Monoclinic Bi2Sb2SeSTe4 from first principles

This crystal was derived from BiSbSeTe2 (Cm; itself made from Bi2Te3 by substitution) by replacing 50% of the Se by S in an ordered pattern.

Method
Structure relaxed by r2SCAN in the program VASP. Also run on that structure: the hybrid HSE06 (VASP). Relaxed separately: PBEsol (VASP).

Computing times, on virtual CPUs of a shared server
Method | k-points | One run
r2SCAN (VASP) | 6×4×6 | not given
r2SCAN (GPAW) | 6×4×6 | 17 min on 8 CPUs
PBEsol (VASP) | 6×4×6 | not given
LAK (VASP) | 6×4×6 | not given
HSE06 (VASP) | 3×2×3 | not given
One run is the wall time to compute the 10-atom cell from scratch, at fixed geometry with those k-points, plus any analysis of its bands, orbitals and charges, which differs between methods.

Spin-orbit coupling is left out of the properties listed below, though the crystal holds Bi and Te. The formation energy's elemental references include the S8 molecule.

Structure
data_Bi2Sb2SeSTe4
_symmetry_space_group_name_H-M 'Cm'
_symmetry_Int_Tables_number 8
_cell_length_a 21.029
_cell_length_b 4.252
_cell_length_c 7.367
_cell_angle_alpha 90
_cell_angle_beta 97.32
_cell_angle_gamma 90
loop_
_atom_site_label
_atom_site_fract_x
_atom_site_fract_y
_atom_site_fract_z
S1 0.5002 0 0.4916
Se1 0.1693 0 0.3956
Sb1 0.4034 0 0.7962
Sb2 0.9165 0 0.3178
Te1 0.8224 0 0.6002
Te2 0.9989 0 0.9992
Te3 0.6728 0 0.8888
Te4 0.3331 0 0.1163
Bi1 0.0898 0 0.6806
Bi2 0.5936 0 0.2137

Properties
Property | r2SCAN | HSE06 | PBEsol
Band gap (eV) | 0.64 | 0.80 | 0.18
Formation energy (eV/atom) | −0.236 | n/a | −0.211
Volume per atom (Å³) | 32.66 | n/a | 30.16
Harmonic-mean electron mass (m_e) | 0.138 | n/a | n/a
Harmonic-mean hole mass (m_e) | 0.43 | n/a | n/a

In r2SCAN the gap is direct.

Stability
At 0 K, the machine-learned potential MACE-MPA-0 finds a vibration that is very soft or unstable.